Computed properties of In3GaB2P6 (P3m1)

In3GaB2P6 was derived from In3GaAl2As6 (P3m1; itself made from AlAs by substitution) by replacing Al by B, then replacing As by P.

Structure relaxed by r2SCAN in our DFT code. Relaxed separately: PBEsol (our DFT code).

Computing times, on virtual CPUs of a shared AMD EPYC server
Method | k-points | One run
r2SCAN (our DFT code) | 7×7×1 | 27 s on 1 CPU
PBEsol (our DFT code) | 7×7×1 | 18 s on 1 CPU
r2SCAN+D3(BJ) (GPAW) | 7×7×1 | not given
r2SCAN-L (VASP) | 7×7×1 | not given
One run is the wall time to compute the 12-atom cell from scratch, at fixed geometry with those k-points, plus any analysis of its bands, orbitals and charges, which differs between methods.

The formation energy's elemental references include orthorhombic P. The hardness isn't simulated, but is estimated as 0.151 times the shear modulus, by Teter's empirical rule. In tests on known covalent crystals, that was typically within 20% of the measured hardness, and at times 50% off. It leaves out the hardening of real samples by alloying, dopants and other defects.

The crystal is trigonal (P3m1). Its primitive cell in extended XYZ format, in Å:
12
Lattice="3.8064 0 0 -1.9032 3.2965 0 0 0 19.0939" pbc="T T T"
B 0 0 0.123
B 0 2.198 2.674
Ga 1.903 1.099 16.441
P 0 2.198 0.73
P 1.903 1.099 3.261
P 0 0 6.905
P 0 2.198 10.512
P 1.903 1.099 14.112
P 0 0 17.259
In 1.903 1.099 5.799
In 0 0 9.409
In 0 2.198 13.019

At 0 K, r2SCAN finds no imaginary vibration at the zone centre, though the machine-learned potential PET-OMat-S+D3(BJ) finds a vibration that is very soft or unstable.

Formation energy (eV/atom): r2SCAN gives −0.071, PBEsol gives 0.029
Volume per atom (Å³): r2SCAN gives 19.97, PBEsol gives 19.62
Bulk modulus (GPa): PBEsol gives 81
Vickers hardness estimate (GPa): PBEsol gives 5.9

It has no band gap in r2SCAN. The hybrid HSE06 in the program VASP has no result, as it failed a test of convergence. The hybrid HSE06 in our DFT code has no result, as its electronic state failed the program's own checks.